Relaxed structures: TiO2

Films of TiO2 with (11-20) faces were cut to different thicknesses. Each has the bulk's composition, and bare surfaces. The in-plane lattice was held at the bulk's, and all atoms relaxed.

The (11-20) surface of TiO2 (P6222), 6.7 Å film, relaxed in r2SCAN:
21
Lattice="6.274 0 0 0 9.8907 0 0 0 18.7062" pbc="T T F"
O 5.689 1.075 7.144
O 2.676 8.816 7.144
Ti 4.183 0 7.388
O 3.479 1.322 8.391
O 5.196 3.796 8.382
O 3.169 6.095 8.382
O 4.886 8.569 8.391
Ti 5.648 2.061 8.676
Ti 2.718 7.83 8.676
O 1.046 2.103 9.353
Ti 4.183 4.945 9.353
O 1.046 7.788 9.353
Ti 2.718 2.061 10.03
Ti 5.648 7.83 10.03
O 4.886 1.322 10.315
O 3.169 3.796 10.324
O 5.196 6.095 10.324
O 3.479 8.569 10.315
Ti 4.183 0 11.318
O 2.676 1.075 11.562
O 5.689 8.816 11.562

The (11-20) surface of TiO2 (P6222), 9.5 Å film, relaxed in r2SCAN:
30
Lattice="6.274 0 0 0 9.8907 0 0 0 21.5592" pbc="T T F"
O 5.654 0.688 7.385
O 2.711 9.202 7.385
O 5.269 3.777 8.042
O 3.097 6.114 8.042
Ti 4.183 0 8.226
Ti 5.845 2.127 8.513
Ti 2.521 7.764 8.513
Ti 4.183 4.945 8.979
O 4.289 1.486 9.292
O 4.076 8.405 9.292
O 1.091 1.963 9.507
O 1.001 7.928 9.507
O 3.054 3.964 9.976
O 5.311 5.926 9.976
Ti 2.306 2.473 10.78
Ti 6.06 7.418 10.78
O 3.054 0.981 11.583
O 5.311 8.91 11.583
O 1.091 2.983 12.053
O 1.001 6.908 12.053
O 4.289 3.459 12.268
O 4.076 6.432 12.268
Ti 4.183 0 12.58
Ti 5.845 2.818 13.046
Ti 2.521 7.072 13.046
Ti 4.183 4.945 13.333
O 5.269 1.169 13.517
O 3.097 8.722 13.517
O 5.654 4.257 14.174
O 2.711 5.634 14.174

The (11-20) surface of TiO2 (P6222), 12.4 Å film, relaxed in r2SCAN:
39
Lattice="6.274 0 0 0 9.8907 0 0 0 24.4123" pbc="T T F"
O 5.674 0.824 7.088
O 2.692 9.066 7.088
Ti 4.183 0 7.802
O 5.225 3.891 8.111
O 3.14 6 8.111
Ti 5.726 2.162 8.356
Ti 2.64 7.728 8.356
O 4.147 1.424 8.929
O 4.219 8.466 8.929
Ti 4.183 4.945 9.178
O 0.86 2.033 9.487
O 1.231 7.858 9.487
O 3.113 3.908 10.213
O 5.252 5.983 10.213
Ti 2.06 2.517 10.781
Ti 0.031 7.373 10.781
O 3.033 1.103 11.337
O 5.332 8.788 11.337
Ti 4.183 0 12.206
O 1.046 3.019 12.206
O 1.046 6.872 12.206
O 5.332 1.103 13.075
O 3.033 8.788 13.075
Ti 0.031 2.517 13.632
Ti 2.06 7.373 13.632
O 5.252 3.908 14.199
O 3.113 5.983 14.199
O 1.231 2.033 14.925
O 0.86 7.858 14.925
Ti 4.183 4.945 15.234
O 4.219 1.424 15.483
O 4.147 8.466 15.483
Ti 2.64 2.162 16.056
Ti 5.726 7.728 16.056
O 3.14 3.891 16.302
O 5.225 6 16.302
Ti 4.183 0 16.61
O 2.692 0.824 17.325
O 5.674 9.066 17.325

The (11-20) surface of TiO2 (P6222), 12.4 Å film, relaxed in PBEsol:
39
Lattice="6.2668 0 0 0 9.883 0 0 0 24.4123" pbc="T T F"
O 5.665 0.827 7.095
O 2.691 9.056 7.095
Ti 4.178 0 7.805
O 5.21 3.885 8.112
O 3.145 5.998 8.112
Ti 5.71 2.16 8.362
Ti 2.645 7.723 8.362
O 4.137 1.419 8.933
O 4.219 8.464 8.933
Ti 4.178 4.941 9.18
O 0.85 2.036 9.494
O 1.239 7.847 9.494
O 3.106 3.903 10.21
O 5.25 5.98 10.21
Ti 2.057 2.514 10.779
Ti 0.032 7.369 10.779
O 3.035 1.103 11.332
O 5.321 8.78 11.332
Ti 4.178 0 12.206
O 1.044 3.004 12.206
O 1.044 6.879 12.206
O 5.321 1.103 13.08
O 3.035 8.78 13.08
Ti 0.032 2.514 13.633
Ti 2.057 7.369 13.633
O 5.25 3.903 14.202
O 3.106 5.98 14.202
O 1.239 2.036 14.918
O 0.85 7.847 14.918
Ti 4.178 4.941 15.232
O 4.219 1.419 15.479
O 4.137 8.464 15.479
Ti 2.645 2.16 16.05
Ti 5.71 7.723 16.05
O 3.145 3.885 16.3
O 5.21 5.998 16.3
Ti 4.178 0 16.607
O 2.691 0.827 17.317
O 5.665 9.056 17.317
